Relaxed structures: GaAl5As4Sb2

The amount of Se in GaAl5As4Sb2 was varied, by putting it in place of one As atom (site 3 of 3) in cells of 48, 24 and 12 atoms. In each cell the atoms and the lattice relaxed.

Se substituting for As (site 3 of 3) in GaAl5As4Sb2 (P2), 6.25% Se, relaxed in r2SCAN:
{"group": "C2", "cell": {"a": 18.428, "b": 11.7, "c": 12.418, "beta": 116.48}, "sites": [["Al", "2a", 0, 0.3885, 0], ["Al", "2a", 0, 0.8889, 0], ["Al", "4c", 0.0004, 0.377, 0.6594], ["Al", "4c", 0.0007, 0.8835, 0.6658], ["Al", "4c", 0.1191, 0.1218, 0.5803], ["Al", "4c", 0.1238, 0.6156, 0.5838], ["Al", "4c", 0.1302, 0.1212, 0.9198], ["Al", "4c", 0.1315, 0.6212, 0.9207], ["Al", "4c", 0.2497, 0.3779, 0.8409], ["Al", "4c", 0.2499, 0.8778, 0.8416], ["Al", "4c", 0.2499, 0.3882, 0.501], ["As", "2b", 0, 0.25, 0.5], ["As", "4c", 0.1221, 0.5, 0.417], ["As", "4c", 0.1231, 0.0007, 0.4191], ["As", "4c", 0.1245, 0.499, 0.7508], ["As", "4c", 0.1257, 0.0001, 0.7499], ["As", "4c", 0.1274, 0.5, 0.0817], ["As", "4c", 0.1275, 0.9998, 0.0817], ["As", "4c", 0.2495, 0.2498, 0.9995], ["Ga", "4c", 0.1251, 0.1132, 0.2493], ["Ga", "4c", 0.1257, 0.6135, 0.2498], ["Sb", "4c", 0.0003, 0.2503, 0.8332], ["Sb", "4c", 0.0008, 0.7489, 0.8335], ["Sb", "4c", 0.2491, 0.2503, 0.667], ["Sb", "4c", 0.2491, 0.7515, 0.6665], ["Se", "2b", 0, 0.75, 0.5]]}

Se substituting for As (site 3 of 3) in GaAl5As4Sb2 (P2), 6.25% Se, relaxed in PBEsol:
{"group": "C2", "cell": {"a": 18.402, "b": 11.676, "c": 12.394, "beta": 116.5}, "sites": [["Al", "2a", 0, 0.3886, 0], ["Al", "2a", 0, 0.8892, 0], ["Al", "4c", 0.0005, 0.3769, 0.6596], ["Al", "4c", 0.0006, 0.8831, 0.6655], ["Al", "4c", 0.1191, 0.1219, 0.5803], ["Al", "4c", 0.1236, 0.616, 0.5836], ["Al", "4c", 0.13, 0.121, 0.9195], ["Al", "4c", 0.1316, 0.6213, 0.9209], ["Al", "4c", 0.2496, 0.378, 0.8407], ["Al", "4c", 0.2497, 0.3887, 0.501], ["Al", "4c", 0.25, 0.8776, 0.8417], ["As", "2b", 0, 0.2501, 0.5], ["As", "4c", 0.1218, 0.5003, 0.4164], ["As", "4c", 0.1232, 0.0008, 0.419], ["As", "4c", 0.1244, 0.4991, 0.7509], ["As", "4c", 0.1258, 0.9999, 0.7498], ["As", "4c", 0.1275, 0.5001, 0.082], ["As", "4c", 0.1277, 0.9999, 0.082], ["As", "4c", 0.2493, 0.2498, 0.9992], ["Ga", "4c", 0.1253, 0.1129, 0.2495], ["Ga", "4c", 0.1257, 0.6134, 0.2496], ["Sb", "4c", 0, 0.25, 0.1668], ["Sb", "4c", 0.0007, 0.7486, 0.8337], ["Sb", "4c", 0.2492, 0.2502, 0.667], ["Sb", "4c", 0.2494, 0.7516, 0.6664], ["Se", "2b", 0, 0.75, 0.5]]}

Se substituting for As (site 3 of 3) in GaAl5As4Sb2 (P2), 6.25% Se, relaxed in HSE06:
{"group": "C2", "cell": {"a": 18.428, "b": 11.709, "c": 12.411, "beta": 116.53}, "sites": [["Al", "2a", 0, 0.3874, 0], ["Al", "2a", 0, 0.888, 0], ["Al", "4c", 0.0003, 0.3776, 0.6588], ["Al", "4c", 0.0004, 0.8843, 0.6641], ["Al", "4c", 0.1187, 0.1214, 0.5798], ["Al", "4c", 0.1227, 0.6147, 0.5827], ["Al", "4c", 0.1304, 0.1207, 0.9202], ["Al", "4c", 0.132, 0.6208, 0.9214], ["Al", "4c", 0.2498, 0.3786, 0.8416], ["Al", "4c", 0.2499, 0.3785, 0.1575], ["Al", "4c", 0.2499, 0.3873, 0.5007], ["As", "2b", 0, 0.2502, 0.5], ["As", "4c", 0.1224, 0.4998, 0.4165], ["As", "4c", 0.1236, 0.0008, 0.4192], ["As", "4c", 0.1245, 0.4992, 0.751], ["As", "4c", 0.1258, 0.0003, 0.75], ["As", "4c", 0.127, 0.5, 0.0818], ["As", "4c", 0.1272, 0.9998, 0.0818], ["As", "4c", 0.2493, 0.2498, 0.9993], ["Ga", "4c", 0.1256, 0.1136, 0.2496], ["Ga", "4c", 0.1256, 0.6142, 0.2496], ["Sb", "4c", 0.0003, 0.2502, 0.8327], ["Sb", "4c", 0.0012, 0.7493, 0.8329], ["Sb", "4c", 0.2484, 0.7514, 0.6667], ["Sb", "4c", 0.2487, 0.2505, 0.6673], ["Se", "2b", 0, 0.7498, 0.5]]}

Se substituting for As (site 3 of 3) in GaAl5As4Sb2 (P2), 12.5% Se, relaxed in r2SCAN:
24
Lattice="-5.8684 -5.8762 -0.028 -5.8684 5.8762 -0.028 2.8923 0 -8.7072" pbc="T T T"
Ga -2.992 -0.138 -8.721
Sb -4.422 -4.403 -7.273
As -7.381 -1.474 -7.251
Sb -4.454 1.477 -7.253
As -1.487 -1.456 -7.222
Al -2.936 -2.829 -5.788
Al -5.926 -0.127 -5.797
Al -2.887 2.965 -5.75
Al -0.096 -0.039 -5.742
As -4.421 -1.465 -4.35
Se -7.356 1.47 -4.396
As -1.488 1.469 -4.368
As -4.423 4.411 -4.413
Al -5.957 -2.912 -3.013
Al -8.786 -0.127 -2.994
Al -2.88 -0.039 -2.993
Al -5.908 3.047 -2.975
Sb -4.391 -4.399 -1.51
As -7.332 -1.474 -1.54
As -1.489 -1.456 -1.513
Sb -4.423 1.473 -1.49
Al -8.803 -2.79 -0.042
Al -2.934 -2.798 -0.014
Ga -5.853 5.738 -0.042

Se substituting for As (site 3 of 3) in GaAl5As4Sb2 (P2), 12.5% Se, relaxed in PBEsol:
24
Lattice="-5.8624 -5.8641 -0.0296 -5.8624 5.8641 -0.0296 2.8868 0 -8.6835" pbc="T T T"
Ga -2.994 -0.144 -8.691
Sb -4.419 -4.399 -7.265
As -7.38 -1.464 -7.234
As -1.489 -1.453 -7.201
Sb -4.449 1.477 -7.237
Al -2.938 -2.831 -5.774
Al -5.922 -0.122 -5.782
Al -0.097 -0.038 -5.728
Al -2.884 2.959 -5.735
Se -7.35 1.468 -4.386
As -1.488 1.466 -4.357
As -4.419 4.402 -4.406
As -4.419 -1.462 -4.337
Al -5.954 -2.905 -3.008
Al -8.779 -0.122 -2.99
Al -2.878 -0.038 -2.985
Al -5.9 3.033 -2.969
Sb -4.389 -4.388 -1.506
As -7.32 -1.464 -1.539
As -1.487 -1.453 -1.512
Sb -4.419 1.465 -1.477
Ga -5.844 5.72 -0.051
Al -8.794 -2.778 -0.044
Al -2.931 -2.791 -0.015

Se substituting for As (site 3 of 3) in GaAl5As4Sb2 (P2), 12.5% Se, relaxed in HSE06:
24
Lattice="-5.8544 -5.8726 -0.0189 -5.8544 5.8726 -0.0189 2.8989 0 -8.7267" pbc="T T T"
Ga -2.97 -0.127 -8.733
Sb -4.398 -4.393 -7.271
As -7.357 -1.479 -7.26
Sb -4.438 1.47 -7.252
As -1.471 -1.453 -7.242
Al -2.909 -2.818 -5.788
Al -5.914 -0.134 -5.793
Al -0.086 -0.038 -5.754
Al -2.872 2.962 -5.757
Se -7.332 1.468 -4.392
As -1.478 1.465 -4.373
As -4.405 4.404 -4.416
As -4.404 -1.469 -4.348
Al -5.938 -2.911 -3.008
Al -8.751 -0.134 -2.99
Al -2.87 -0.038 -2.991
Al -5.901 3.054 -2.976
Sb -4.372 -4.403 -1.512
As -7.307 -1.479 -1.523
As -1.485 -1.453 -1.503
Sb -4.412 1.479 -1.493
Al -8.782 -2.791 -0.028
Al -2.927 -2.801 -0.009
Ga -5.84 5.746 -0.031

Se substituting for As (site 3 of 3) in GaAl5As4Sb2 (P2), 25% Se, relaxed in r2SCAN:
12
Lattice="5.8382 0 0.0062 0 -5.925 0 -2.9285 0 -8.7154" pbc="T T T"
As -1.474 -1.482 -7.257
Sb 1.445 -4.437 -7.175
Al 2.983 -2.83 -5.736
Al -0.071 -0.148 -5.749
Se -1.464 -4.458 -4.358
As 1.455 -1.483 -4.355
Al -0.073 -2.83 -2.973
Al 2.98 -0.148 -2.96
Sb 1.465 -4.437 -1.534
As 4.384 -1.482 -1.452
Al 2.919 -2.845 0.003
Ga 0 -0.083 0

Se substituting for As (site 3 of 3) in GaAl5As4Sb2 (P2), 25% Se, relaxed in PBEsol:
12
Lattice="5.8266 0 0.0061 0 -5.9159 0 -2.9224 0 -8.6899" pbc="T T T"
Sb 1.441 -4.432 -7.151
As -1.475 -1.476 -7.243
Al 2.981 -2.828 -5.718
Al -0.076 -0.148 -5.73
Se -1.461 -4.45 -4.345
As 1.452 -1.483 -4.342
Al -0.077 -2.828 -2.965
Al 2.98 -0.148 -2.954
Sb 1.463 -4.432 -1.532
As 4.379 -1.476 -1.44
Al 2.913 -2.843 0.003
Ga 0 -0.077 0

Se substituting for As (site 3 of 3) in GaAl5As4Sb2 (P2), 25% Se, relaxed in HSE06:
12
Lattice="5.8346 0 0.0236 0 -5.9206 0 -2.9526 0 -8.7623" pbc="T T T"
As -1.491 -1.476 -7.284
Sb 1.426 -4.428 -7.213
Al 2.962 -2.842 -5.751
Al -0.082 -0.138 -5.78
Se -1.476 -4.461 -4.381
As 1.441 -1.475 -4.369
Al -0.08 -2.842 -2.987
Al 2.964 -0.138 -2.959
Sb 1.456 -4.428 -1.526
As 4.373 -1.476 -1.455
Al 2.917 -2.843 0.012
Ga 0 -0.095 0
